Crystal record: Au2HfCl2Br4 (C2/m)

This crystal was built from In2HfCl2Br4 (C2/m) by replacing In by Tl, then replacing Tl by Au.

Method
Our DFT code relaxed the cell in r2SCAN, with our DFT code's soft PAW datasets, plane waves to 500 eV, Gaussian smearing of 0.02 eV. That geometry also served for the hybrid HSE06 (VASP).

Computing times, on virtual CPUs of a shared AMD EPYC server
Method | k-points | One run
r2SCAN (our DFT code) | 4×4×4 | 77 s on 1 CPU
rSCAN (GPAW) | 4×4×4 | not given
HSE06 (VASP) | 2×2×2 | not given
DD-r2SCANH (VASP) | 2×2×2 | not given
One run is the wall time to compute the 9-atom cell from scratch, at fixed geometry with those k-points, plus any analysis of its bands, orbitals and charges, which differs between methods. One run of DD-r2SCANH (VASP) leaves out the run for its permittivity.

An atom moved by 2.0 Å as the cell relaxed, so its bonds may not be those that it was built with. The cell's proportions changed by 48% as it relaxed. A machine-learned potential finds that this structure, once disturbed, distorts and gains at least 41 meV per atom. The formation energy's elemental references include the Br2 molecule.

Properties
Band gap (eV): r2SCAN gives 1.68, HSE06 gives 2.53
Formation energy (eV/atom): r2SCAN gives −1.055
Volume per atom (Å³): r2SCAN gives 34.03
Harmonic-mean electron mass (m_e): r2SCAN gives 0.428

In r2SCAN the gap is indirect; the valence edge is mainly Au d and Br p; the conduction edge is mainly Hf d and Au s. The hybrid DD-r2SCANH in the program VASP disagrees on the band gap, giving 3.60 eV. The machine-learned potential SevenNet-l3i5 has no result, as it relaxes the crystal to another structure.

Stability
At 0 K, r2SCAN finds it unstable, with imaginary vibration at the zone centre (down to 27i cm⁻¹).

Structure
The crystal is monoclinic (C2/m). Its primitive cell in POSCAR format:
Au2HfCl2Br4
1.0
7.3525 -4.1342 -0.2789
7.3525 4.1342 -0.2789
-5.2266 0 5.2357
Cl Br Au Hf
2 4 2 1
Direct
0.2209 0.2209 0.4421
0.7791 0.7791 0.5579
0.8632 0.287 0.857
0.1368 0.713 0.143
0.713 0.1368 0.143
0.287 0.8632 0.857
0.4446 0.4446 0.1066
0.5554 0.5554 0.8934
0 0 0